Relaxed structures: TiNiGe

In TiNiGe, a fraction x of the Ti atoms was replaced by Zr. Every composition used one cell of 12 atoms with 4 of these sites, and the atoms and the lattice relaxed.

TiNiGe (F-43m), relaxed in MS-PBEl (VASP):
{"group": "F-43m", "cell": {"a": 5.624}, "sites": [["Ge", "4b", 0, 0, 0.5], ["Ni", "4d", 0.25, 0.25, 0.75], ["Ti", "4a", 0, 0, 0]]}

TiNiGe (F-43m), relaxed in r2SCAN+rVV10 (our DFT code):
{"group": "F-43m", "cell": {"a": 5.604}, "sites": [["Ge", "4b", 0, 0, 0.5], ["Ni", "4d", 0.25, 0.25, 0.75], ["Ti", "4a", 0, 0, 0]]}

TiNiGe (F-43m), relaxed in PBE0 (our DFT code):
{"group": "F-43m", "cell": {"a": 5.601}, "sites": [["Ge", "4b", 0, 0, 0.5], ["Ni", "4d", 0.25, 0.25, 0.75], ["Ti", "4a", 0, 0, 0]]}

ZrTi3Ni4Ge4 (P-43m), relaxed in PBEsol (our DFT code):
{"group": "P-43m", "cell": {"a": 5.655}, "sites": [["Ge", "1b", 0.5, 0.5, 0.5], ["Ge", "3d", 0, 0, 0.5], ["Ni", "4e", 0.2552, 0.2552, 0.7448], ["Ti", "3c", 0, 0.5, 0.5], ["Zr", "1a", 0, 0, 0]]}

ZrTi3Ni4Ge4 (P-43m), relaxed in r2SCAN (our DFT code):
{"group": "P-43m", "cell": {"a": 5.684}, "sites": [["Ge", "1b", 0.5, 0.5, 0.5], ["Ge", "3d", 0, 0, 0.5], ["Ni", "4e", 0.2553, 0.2553, 0.7447], ["Ti", "3c", 0, 0.5, 0.5], ["Zr", "1a", 0, 0, 0]]}

ZrTi3Ni4Ge4 (P-43m), relaxed in r2SCAN+rVV10 (our DFT code):
{"group": "P-43m", "cell": {"a": 5.668}, "sites": [["Ge", "1b", 0.5, 0.5, 0.5], ["Ge", "3d", 0, 0, 0.5], ["Ni", "4e", 0.2554, 0.2554, 0.7446], ["Ti", "3c", 0, 0.5, 0.5], ["Zr", "1a", 0, 0, 0]]}

ZrTi3Ni4Ge4 (P-43m), relaxed in PBE0 (our DFT code):
{"group": "P-43m", "cell": {"a": 5.667}, "sites": [["Ge", "1b", 0.5, 0.5, 0.5], ["Ge", "3d", 0, 0, 0.5], ["Ni", "4e", 0.2553, 0.2553, 0.7447], ["Ti", "3c", 0, 0.5, 0.5], ["Zr", "1a", 0, 0, 0]]}

ZrTi3Ni4Ge4 (P-43m), relaxed in LDA (CP2K):
{"group": "P-43m", "cell": {"a": 5.592}, "sites": [["Ge", "1b", 0.5, 0.5, 0.5], ["Ge", "3d", 0, 0, 0.5], ["Ni", "4e", 0.2554, 0.2554, 0.7446], ["Ti", "3c", 0, 0.5, 0.5], ["Zr", "1a", 0, 0, 0]]}

ZrTiNi2Ge2 (P-4m2), relaxed in HSE06 (our DFT code):
{"group": "P-4m2", "cell": {"a": 4.052, "c": 5.732}, "sites": [["Ge", "1b", 0.5, 0.5, 0], ["Ge", "1d", 0, 0, 0.5], ["Ni", "2g", 0, 0.5, 0.2384], ["Ti", "1a", 0, 0, 0], ["Zr", "1c", 0.5, 0.5, 0.5]]}

ZrTiNi2Ge2 (P-4m2), relaxed in PBEsol (our DFT code):
{"group": "P-4m2", "cell": {"a": 4.04, "c": 5.715}, "sites": [["Ge", "1b", 0.5, 0.5, 0], ["Ge", "1d", 0, 0, 0.5], ["Ni", "2g", 0, 0.5, 0.2387], ["Ti", "1a", 0, 0, 0], ["Zr", "1c", 0.5, 0.5, 0.5]]}

ZrTiNi2Ge2 (P-4m2), relaxed in r2SCAN (our DFT code):
{"group": "P-4m2", "cell": {"a": 4.062, "c": 5.746}, "sites": [["Ge", "1b", 0.5, 0.5, 0], ["Ge", "1d", 0, 0, 0.5], ["Ni", "2g", 0, 0.5, 0.2384], ["Ti", "1a", 0, 0, 0], ["Zr", "1c", 0.5, 0.5, 0.5]]}

ZrTiNi2Ge2 (P-4m2), relaxed in LDA (VASP):
{"group": "P-4m2", "cell": {"a": 4.012, "c": 5.675}, "sites": [["Ge", "1b", 0.5, 0.5, 0], ["Ge", "1d", 0, 0, 0.5], ["Ni", "2g", 0, 0.5, 0.2383], ["Ti", "1a", 0, 0, 0], ["Zr", "1c", 0.5, 0.5, 0.5]]}

ZrTiNi2Ge2 (P-4m2), relaxed in MS-PBEl (VASP):
{"group": "P-4m2", "cell": {"a": 4.058, "c": 5.741}, "sites": [["Ge", "1b", 0.5, 0.5, 0], ["Ge", "1d", 0, 0, 0.5], ["Ni", "2g", 0, 0.5, 0.2392], ["Ti", "1a", 0, 0, 0], ["Zr", "1c", 0.5, 0.5, 0.5]]}

ZrTiNi2Ge2 (P-4m2), relaxed in r2SCAN+rVV10 (our DFT code):
{"group": "P-4m2", "cell": {"a": 4.051, "c": 5.73}, "sites": [["Ge", "1b", 0.5, 0.5, 0], ["Ge", "1d", 0, 0, 0.5], ["Ni", "2g", 0, 0.5, 0.2384], ["Ti", "1a", 0, 0, 0], ["Zr", "1c", 0.5, 0.5, 0.5]]}

ZrTiNi2Ge2 (P-4m2), relaxed in PBE0 (our DFT code):
{"group": "P-4m2", "cell": {"a": 4.05, "c": 5.73}, "sites": [["Ge", "1b", 0.5, 0.5, 0], ["Ge", "1d", 0, 0, 0.5], ["Ni", "2g", 0, 0.5, 0.2384], ["Ti", "1a", 0, 0, 0], ["Zr", "1c", 0.5, 0.5, 0.5]]}

Zr3TiNi4Ge4 (P-43m), relaxed in PBEsol (our DFT code):
{"group": "P-43m", "cell": {"a": 5.769}, "sites": [["Ge", "1b", 0.5, 0.5, 0.5], ["Ge", "3d", 0, 0, 0.5], ["Ni", "4e", 0.2438, 0.2438, 0.7562], ["Ti", "1a", 0, 0, 0], ["Zr", "3c", 0, 0.5, 0.5]]}

Zr3TiNi4Ge4 (P-43m), relaxed in r2SCAN (our DFT code):
{"group": "P-43m", "cell": {"a": 5.802}, "sites": [["Ge", "1b", 0.5, 0.5, 0.5], ["Ge", "3d", 0, 0, 0.5], ["Ni", "4e", 0.2436, 0.2436, 0.7564], ["Ti", "1a", 0, 0, 0], ["Zr", "3c", 0, 0.5, 0.5]]}

Zr3TiNi4Ge4 (P-43m), relaxed in r2SCAN+rVV10 (our DFT code):
{"group": "P-43m", "cell": {"a": 5.786}, "sites": [["Ge", "1b", 0.5, 0.5, 0.5], ["Ge", "3d", 0, 0, 0.5], ["Ni", "4e", 0.2436, 0.2436, 0.7564], ["Ti", "1a", 0, 0, 0], ["Zr", "3c", 0, 0.5, 0.5]]}

Zr3TiNi4Ge4 (P-43m), relaxed in PBE0 (our DFT code):
{"group": "P-43m", "cell": {"a": 5.786}, "sites": [["Ge", "1b", 0.5, 0.5, 0.5], ["Ge", "3d", 0, 0, 0.5], ["Ni", "4e", 0.2436, 0.2436, 0.7564], ["Ti", "1a", 0, 0, 0], ["Zr", "3c", 0, 0.5, 0.5]]}

Zr3TiNi4Ge4 (P-43m), relaxed in LDA (CP2K):
{"group": "P-43m", "cell": {"a": 5.708}, "sites": [["Ge", "1b", 0.5, 0.5, 0.5], ["Ge", "3d", 0, 0, 0.5], ["Ni", "4e", 0.2435, 0.2435, 0.7565], ["Ti", "1a", 0, 0, 0], ["Zr", "3c", 0, 0.5, 0.5]]}

ZrNiGe (F-43m), relaxed in HSE06 (our DFT code):
{"group": "F-43m", "cell": {"a": 5.843}, "sites": [["Ge", "4b", 0, 0, 0.5], ["Ni", "4d", 0.25, 0.25, 0.75], ["Zr", "4a", 0, 0, 0]]}

ZrNiGe (F-43m), relaxed in MS-PBEl (VASP):
{"group": "F-43m", "cell": {"a": 5.851}, "sites": [["Ge", "4b", 0, 0, 0.5], ["Ni", "4d", 0.25, 0.25, 0.75], ["Zr", "4a", 0, 0, 0]]}

ZrNiGe (F-43m), relaxed in r2SCAN+rVV10 (our DFT code):
{"group": "F-43m", "cell": {"a": 5.84}, "sites": [["Ge", "4b", 0, 0, 0.5], ["Ni", "4d", 0.25, 0.25, 0.75], ["Zr", "4a", 0, 0, 0]]}

ZrNiGe (F-43m), relaxed in PBE0 (our DFT code):
{"group": "F-43m", "cell": {"a": 5.841}, "sites": [["Ge", "4b", 0, 0, 0.5], ["Ni", "4d", 0.25, 0.25, 0.75], ["Zr", "4a", 0, 0, 0]]}
